CaLa2Pd (Pnma)

The starting structure is a calculated one from the Alexandria database (agm005799789).

We optimised the atoms and lattice with plane-wave r2SCAN in our DFT code, keeping the symmetry. We then ran the hybrid HSE06 (our DFT code) on the result. For comparison we relaxed it with PBEsol (our DFT code) and the machine-learned potential PET-OMAD-S.

Computing times, on virtual CPUs of a shared AMD EPYC server
Method | k-points | One run
r2SCAN (our DFT code) | 4×3×5 | 72 s on 2 CPUs
r2SCAN (VASP) | 4×3×5 | not given
PBEsol (our DFT code) | 4×3×5 | 72 s on 1 CPU
r2SCAN+rVV10+SOC (our DFT code) | 4×3×5 | 68 s on 6 CPUs
HSE06 (our DFT code) | 4×3×5 | 77 s on 8 CPUs
PET-OMAD-S | n/a | under 1 s on 1 CPU
One run is the wall time to compute the 16-atom cell from scratch, at fixed geometry with those k-points, plus any analysis of its bands, orbitals and charges, which differs between methods.

HSE06 tends to make a metal's bands too wide and its moments too large, so a GGA is often nearer to measurement. The density of states is a broadened average over interpolated bands, and can be 20% or more from the value at the Fermi level itself.

data_CaLa2Pd
_symmetry_space_group_name_H-M 'Pnma'
_symmetry_Int_Tables_number 62
_cell_length_a 7.489
_cell_length_b 10.461
_cell_length_c 6.57
_cell_angle_alpha 90
_cell_angle_beta 90
_cell_angle_gamma 90
loop_
_atom_site_label
_atom_site_fract_x
_atom_site_fract_y
_atom_site_fract_z
Ca1 0.0342 0.25 0.1484
Pd1 0.1165 0.75 0.408
La1 0.1677 0.0624 0.6729

Property | r2SCAN | HSE06 | PBEsol | PET-OMAD-S
Formation energy (eV/atom) | −0.413 | n/a | −0.369 | −0.425
Volume per atom (Å³) | 32.17 | n/a | 30.33 | 29.80
Bulk modulus (GPa) | n/a | n/a | 36 | 31
Density of states within 0.4 eV of E_F (states/eV per atom) | 1.06 | 0.86 | 1.11 | n/a
Shear modulus (GPa) | n/a | n/a | 14 | 14
Debye temperature from elasticity (K) | n/a | n/a | 164 | 163
Highest phonon at Γ (cm⁻¹) | n/a | n/a | 167 | 169

It has no band gap in r2SCAN. It has none in HSE06 either. r2SCAN-L in the program VASP has no result, as it failed a test of convergence.

At 0 K, PBEsol finds no imaginary vibration at the zone centre.